Computed properties of Na2K2OSe (R-3m)

This crystal was built from Na2Li2OTe (R-3m; itself made from Li2O by substitution) by replacing Te by Se, then replacing Li by Ag, then replacing Ag by K.

How was it computed?
PBEsol: plane-wave DFT (Quantum ESPRESSO), gave the structure
r2SCAN: meta-GGA DFT (GPAW), at the PBEsol geometry
LDA: plane-wave DFT (VASP), relaxed for itself

Computing times, on virtual CPUs of a shared server
Method | k-points | One run
PBEsol (Quantum ESPRESSO) | 9×9×9 | 2.9 min on 8 CPUs
LDA (VASP) | 9×9×9 | not given
r2SCAN (GPAW) | 9×9×9 | not given
One run is the wall time to compute the 6-atom cell from scratch, at fixed geometry with those k-points, plus any analysis of its bands, orbitals and charges, which differs between methods.

What does the calculation predict?
Band gap (eV): PBEsol gives 1.94, r2SCAN gives 2.49, LDA gives 2.09
Formation energy (eV/atom): PBEsol gives −1.037, LDA gives −1.182
Volume per atom (Å³): PBEsol gives 23.38, LDA gives 21.95
Harmonic-mean electron mass (m_e): PBEsol gives 0.277

In PBEsol the gap is indirect; the valence edge is mainly O p. The machine-learned potential MACE-MPA-0 has no result, as it relaxes the crystal to another structure.

What is known of its stability?
At 0 K, local-orbital PBE in the program SIESTA finds no imaginary vibration at the zone centre.

Where are the atoms?
The crystal is trigonal (R-3m). Its primitive cell in JSON:
{"lattice_angstrom": [[-2.3764, 4.1161, 0.0], [2.3764, 4.1161, 0.0], [-2.3764, -1.372, -7.1719]], "species": ["K", "K", "O", "Na", "Na", "Se"], "fractional": [[0.3572, 0.2856, 0.9284], [0.6428, 0.7144, 0.0716], [0.0, 0.0, 0.0], [0.1126, 0.7748, 0.6622], [0.8874, 0.2252, 0.3378], [0.5, 0.0, 0.5]]}